Relaxed structures: In6Se5S

In a sheet of In6Se5S, every In atom was replaced by Al or Ga. Each began in the structure of In6Se5S, and the atoms and the in-plane lattice relaxed within its symmetry.

A sheet of Al6Se5S, relaxed in r2SCAN:
12
Lattice="-1.8642 -9.6751 0 3.7284 0 0 0 0 17.9391" pbc="T T F"
Se 1.864 -9.672 6.535
Se 0 -6.442 6.511
Se 1.864 -3.216 6.549
Al 0 -8.586 7.679
Al 1.864 -5.381 7.678
Al 0 -2.141 7.702
Al 0 -8.547 10.26
Al 1.864 -5.417 10.261
Al 0 -2.143 10.284
S 0 -6.442 11.244
Se 1.864 -9.633 11.418
Se 1.864 -3.255 11.423

A sheet of Al6Se5S, relaxed in PBEsol:
12
Lattice="-1.8467 -9.5794 0 3.6934 0 0 0 0 17.9391" pbc="T T F"
Se 1.847 -9.576 6.503
Se 0 -6.378 6.478
Se 1.847 -3.186 6.518
Al 0 -8.501 7.68
Al 1.847 -5.33 7.682
Al 0 -2.12 7.703
Al 0 -8.463 10.258
Al 1.847 -5.363 10.26
Al 0 -2.12 10.281
S 0 -6.377 11.278
Se 1.847 -9.537 11.45
Se 1.847 -3.221 11.453
